Relaxed structures: CoNi2Si6

In CoNi2Si6, every Co atom was replaced by Ru or Ir. Each began in the structure of CoNi2Si6, and the atoms and the lattice relaxed within its symmetry.

CoNi2Si6 (Immm), relaxed in PBEsol (GPAW):
{"group": "Immm", "cell": {"a": 3.791, "b": 5.344, "c": 11.374}, "sites": [["Co", "2a", 0, 0, 0], ["Ni", "4i", 0, 0, 0.3327], ["Si", "4h", 0, 0.2525, 0.5], ["Si", "8l", 0, 0.2486, 0.1651]]}

RuNi2Si6 (Immm), relaxed in PBEsol (GPAW):
{"group": "Immm", "cell": {"a": 3.812, "b": 5.54, "c": 11.599}, "sites": [["Ni", "4i", 0, 0, 0.3301], ["Ru", "2a", 0, 0, 0], ["Si", "4h", 0, 0.2305, 0.5], ["Si", "8l", 0, 0.2565, 0.17]]}

IrNi2Si6 (Immm), held on the lattice of CoNi2Si6, relaxed in PBEsol (GPAW):
{"group": "Immm", "cell": {"a": 3.792, "b": 5.344, "c": 11.373}, "sites": [["Ir", "2a", 0, 0, 0], ["Ni", "4i", 0, 0, 0.3303], ["Si", "4h", 0, 0.2301, 0.5], ["Si", "8l", 0, 0.2598, 0.1722]]}
